Relaxed structures: HfTi7C2N2

In HfTi7C2N2, one C atom in 8 (site 2 of 2) was replaced by Si or P. All runs used one cell of 48 atoms, in which the atoms and the lattice relaxed.

HfTi7C2N2 (Pmm2), relaxed in HSE06:
{"group": "Pmm2", "cell": {"a": 3.09, "b": 6.996, "c": 7.157}, "sites": [["C", "1b", 0, 0.5, 0.5005], ["C", "1d", 0.5, 0.5, 0.0016], ["Hf", "1a", 0, 0, 0.2932], ["N", "1a", 0, 0, 0.9889], ["N", "1c", 0.5, 0, 0.5111], ["Ti", "1a", 0, 0, 0.7031], ["Ti", "1b", 0, 0.5, 0.2024], ["Ti", "1b", 0, 0.5, 0.798], ["Ti", "2h", 0.5, 0.2011, 0.9909], ["Ti", "2h", 0.5, 0.2989, 0.5097]]}

Si substituting for C (site 2 of 2) in HfTi7C2N2 (Pmm2), 1 in 8, relaxed in r2SCAN:
{"group": "Fmm2", "cell": {"a": 12.577, "b": 14.115, "c": 14.488}, "sites": [["C", "4a", 0, 0, 0.0004], ["C", "8d", 0.1272, 0, 0.754], ["C", "8d", 0.1273, 0, 0.2452], ["C", "8d", 0.2421, 0, 0.9988], ["Hf", "8b", 0.25, 0.25, 0.1036], ["Hf", "8c", 0, 0.2422, 0.6032], ["N", "8b", 0.25, 0.25, 0.255], ["N", "8c", 0, 0.2499, 0.7551], ["N", "16e", 0.1237, 0.2495, 0.4953], ["Si", "4a", 0, 0, 0.5028], ["Ti", "4a", 0, 0, 0.1464], ["Ti", "4a", 0, 0, 0.3392], ["Ti", "4a", 0, 0, 0.6645], ["Ti", "4a", 0, 0, 0.8548], ["Ti", "8b", 0.25, 0.25, 0.3982], ["Ti", "8c", 0, 0.2461, 0.3981], ["Ti", "8d", 0.2476, 0, 0.6481], ["Ti", "8d", 0.2489, 0, 0.3501], ["Ti", "16e", 0.1233, 0.102, 0.9966], ["Ti", "16e", 0.1242, 0.1501, 0.2509], ["Ti", "16e", 0.1245, 0.1501, 0.7578], ["Ti", "16e", 0.1435, 0.1058, 0.4925]]}

Si substituting for C (site 2 of 2) in HfTi7C2N2 (Pmm2), 1 in 8, relaxed in PBEsol:
{"group": "Fmm2", "cell": {"a": 12.484, "b": 14.023, "c": 14.395}, "sites": [["C", "4a", 0, 0, 0.0003], ["C", "8d", 0.1272, 0, 0.7544], ["C", "8d", 0.1273, 0, 0.2451], ["C", "8d", 0.242, 0, 0.9989], ["Hf", "8b", 0.25, 0.25, 0.1035], ["Hf", "8c", 0, 0.2418, 0.6029], ["N", "8b", 0.25, 0.25, 0.255], ["N", "8c", 0, 0.2499, 0.7549], ["N", "16e", 0.1241, 0.2499, 0.495], ["Si", "4a", 0, 0, 0.5029], ["Ti", "4a", 0, 0, 0.1464], ["Ti", "4a", 0, 0, 0.3392], ["Ti", "4a", 0, 0, 0.6646], ["Ti", "4a", 0, 0, 0.8547], ["Ti", "8b", 0.25, 0.25, 0.3981], ["Ti", "8c", 0, 0.2456, 0.3981], ["Ti", "8d", 0.2472, 0, 0.648], ["Ti", "8d", 0.2485, 0, 0.3504], ["Ti", "16e", 0.1229, 0.1021, 0.9967], ["Ti", "16e", 0.1244, 0.1501, 0.251], ["Ti", "16e", 0.1249, 0.1501, 0.7582], ["Ti", "16e", 0.1434, 0.1062, 0.4924]]}

Si substituting for C (site 2 of 2) in HfTi7C2N2 (Pmm2), 1 in 8, relaxed in HSE06:
{"group": "Fmm2", "cell": {"a": 12.505, "b": 14.041, "c": 14.444}, "sites": [["C", "4a", 0, 0, 0.0005], ["C", "8d", 0.127, 0, 0.754], ["C", "8d", 0.1273, 0, 0.2456], ["C", "8d", 0.2422, 0, 0.9987], ["Hf", "8b", 0.25, 0.25, 0.1034], ["Hf", "8c", 0, 0.2416, 0.603], ["N", "8b", 0.25, 0.25, 0.2554], ["N", "8c", 0, 0.2498, 0.7555], ["N", "16e", 0.1236, 0.2493, 0.4945], ["Si", "4a", 0, 0, 0.5031], ["Ti", "4a", 0, 0, 0.1464], ["Ti", "4a", 0, 0, 0.3394], ["Ti", "4a", 0, 0, 0.6649], ["Ti", "4a", 0, 0, 0.8551], ["Ti", "8b", 0.25, 0.25, 0.3986], ["Ti", "8c", 0, 0.2457, 0.3984], ["Ti", "8d", 0.2477, 0, 0.6482], ["Ti", "8d", 0.2493, 0, 0.3499], ["Ti", "16e", 0.1237, 0.1018, 0.9963], ["Ti", "16e", 0.1239, 0.1502, 0.2509], ["Ti", "16e", 0.1244, 0.1503, 0.7582], ["Ti", "16e", 0.1438, 0.1056, 0.4924]]}

P substituting for C (site 2 of 2) in HfTi7C2N2 (Pmm2), 1 in 8, relaxed in r2SCAN:
{"group": "Fmm2", "cell": {"a": 12.54, "b": 14.123, "c": 14.465}, "sites": [["C", "4a", 0, 0, 0.0001], ["C", "8d", 0.1266, 0, 0.2463], ["C", "8d", 0.1268, 0, 0.7525], ["C", "8d", 0.2446, 0, 0.999], ["Hf", "8b", 0.25, 0.25, 0.1038], ["Hf", "8c", 0, 0.2457, 0.6037], ["N", "8b", 0.25, 0.25, 0.2552], ["N", "8c", 0, 0.2499, 0.7552], ["N", "16e", 0.1237, 0.2499, 0.9953], ["P", "4a", 0, 0, 0.5019], ["Ti", "4a", 0, 0, 0.1468], ["Ti", "4a", 0, 0, 0.3414], ["Ti", "4a", 0, 0, 0.6613], ["Ti", "4a", 0, 0, 0.8538], ["Ti", "8b", 0.25, 0.25, 0.3982], ["Ti", "8c", 0, 0.2479, 0.3978], ["Ti", "8d", 0.2492, 0, 0.6486], ["Ti", "8d", 0.2497, 0, 0.3501], ["Ti", "16e", 0.1242, 0.1016, 0.9962], ["Ti", "16e", 0.1245, 0.1499, 0.2523], ["Ti", "16e", 0.1247, 0.1499, 0.7565], ["Ti", "16e", 0.1399, 0.1055, 0.4933]]}

P substituting for C (site 2 of 2) in HfTi7C2N2 (Pmm2), 1 in 8, relaxed in PBEsol:
{"group": "Fmm2", "cell": {"a": 12.45, "b": 14.025, "c": 14.373}, "sites": [["C", "4a", 0, 0, 0], ["C", "8d", 0.1266, 0, 0.2461], ["C", "8d", 0.1268, 0, 0.7529], ["C", "8d", 0.2445, 0, 0.9991], ["Hf", "8b", 0.25, 0.25, 0.1037], ["Hf", "8c", 0, 0.2453, 0.6033], ["N", "8b", 0.25, 0.25, 0.2552], ["N", "8c", 0, 0.2499, 0.755], ["N", "16e", 0.1242, 0.2496, 0.995], ["P", "4a", 0, 0, 0.5018], ["Ti", "4a", 0, 0, 0.1468], ["Ti", "4a", 0, 0, 0.3413], ["Ti", "4a", 0, 0, 0.6612], ["Ti", "4a", 0, 0, 0.8537], ["Ti", "8b", 0.25, 0.25, 0.3981], ["Ti", "8c", 0, 0.2477, 0.3978], ["Ti", "8d", 0.2487, 0, 0.6484], ["Ti", "8d", 0.2492, 0, 0.3504], ["Ti", "16e", 0.1238, 0.1016, 0.9963], ["Ti", "16e", 0.1247, 0.15, 0.2524], ["Ti", "16e", 0.125, 0.1499, 0.7568], ["Ti", "16e", 0.1397, 0.1057, 0.4932]]}

P substituting for C (site 2 of 2) in HfTi7C2N2 (Pmm2), 1 in 8, relaxed in HSE06:
{"group": "Fmm2", "cell": {"a": 12.469, "b": 14.044, "c": 14.419}, "sites": [["C", "4a", 0, 0, 0.0003], ["C", "8d", 0.1266, 0, 0.2466], ["C", "8d", 0.1266, 0, 0.7525], ["C", "8d", 0.2448, 0, 0.999], ["Hf", "8b", 0.25, 0.25, 0.1036], ["Hf", "8c", 0, 0.2452, 0.6034], ["N", "8b", 0.25, 0.25, 0.2556], ["N", "8c", 0, 0.2498, 0.7556], ["N", "16e", 0.1237, 0.25, 0.4945], ["P", "4a", 0, 0, 0.5022], ["Ti", "4a", 0, 0, 0.1469], ["Ti", "4a", 0, 0, 0.3417], ["Ti", "4a", 0, 0, 0.6615], ["Ti", "4a", 0, 0, 0.8542], ["Ti", "8b", 0.25, 0.25, 0.3985], ["Ti", "8c", 0, 0.2479, 0.398], ["Ti", "8d", 0.2493, 0, 0.6487], ["Ti", "8d", 0.2499, 0, 0.3501], ["Ti", "16e", 0.1243, 0.1501, 0.2524], ["Ti", "16e", 0.1245, 0.1013, 0.9959], ["Ti", "16e", 0.1248, 0.1501, 0.7567], ["Ti", "16e", 0.1402, 0.1052, 0.493]]}
